Relaxed structures: SrCaCu2Sb2

Films of SrCaCu2Sb2 with (11-20) faces were cut to different thicknesses. Each has the bulk's composition, and bare surfaces. The in-plane lattice was held at the bulk's, and all atoms relaxed.

SrCaCu2Sb2 (P-3m1), relaxed in PBE (Quantum ESPRESSO):
{"group": "P-3m1", "cell": {"a": 4.504, "c": 8.515}, "sites": [["Ca", "1b", 0, 0, 0.5], ["Cu", "2d", "1/3", "2/3", 0.7298], ["Sb", "2d", "1/3", "2/3", 0.2612], ["Sr", "1a", 0, 0, 0]]}

The (11-20) surface of SrCaCu2Sb2 (P-3m1), 4.5 Å film, relaxed in PBE (Quantum ESPRESSO):
12
Lattice="8.5121 0 0 0 7.8004 0 0 0 15.2561" pbc="T T F"
Sb 6.282 1.383 6.349
Sb 2.231 6.418 6.349
Sr 0 3.9 6.739
Cu 2.27 1.139 6.766
Ca 4.256 3.9 6.772
Cu 6.242 6.662 6.766
Sr 0 0 8.517
Ca 4.256 0 8.484
Cu 6.242 2.761 8.49
Cu 2.27 5.039 8.49
Sb 2.231 2.517 8.907
Sb 6.282 5.283 8.907

The (11-20) surface of SrCaCu2Sb2 (P-3m1), 6.8 Å film, relaxed in PBE (Quantum ESPRESSO):
18
Lattice="8.5121 0 0 0 7.8004 0 0 0 17.5121" pbc="T T F"
Sb 6.219 1.487 6.319
Sb 2.293 6.313 6.319
Sr 0 3.9 6.51
Cu 2.346 0.979 6.827
Ca 4.256 3.9 6.752
Cu 6.167 6.822 6.827
Sr 0 0 8.756
Ca 4.256 0 8.756
Cu 6.309 2.442 8.756
Sb 2.115 2.688 8.756
Sb 6.397 5.112 8.756
Cu 2.203 5.358 8.756
Cu 2.346 0.979 10.685
Cu 6.167 6.822 10.685
Ca 4.256 3.9 10.76
Sr 0 3.9 11.002
Sb 6.219 1.487 11.193
Sb 2.293 6.313 11.193

The (11-20) surface of SrCaCu2Sb2 (P-3m1), 9.0 Å film, relaxed in PBE (Quantum ESPRESSO):
24
Lattice="8.5121 0 0 0 7.8004 0 0 0 19.7682" pbc="T T F"
Sb 6.086 1.413 6.39
Sb 2.426 6.388 6.39
Sr 0 3.9 6.56
Cu 3.389 0.987 6.741
Ca 4.256 3.9 6.746
Cu 5.123 6.813 6.741
Sr 0 0 8.447
Sb 2.12 2.518 8.652
Cu 6.353 2.59 8.742
Cu 2.159 5.21 8.742
Sb 6.392 5.282 8.652
Ca 4.256 0 9.193
Ca 4.256 3.9 10.575
Cu 2.159 1.31 11.026
Cu 6.353 6.49 11.026
Sb 6.392 1.382 11.116
Sb 2.12 6.419 11.116
Sr 0 3.9 11.321
Ca 4.256 0 13.022
Cu 5.123 2.913 13.027
Cu 3.389 4.887 13.027
Sr 0 0 13.208
Sb 2.426 2.487 13.378
Sb 6.086 5.313 13.378
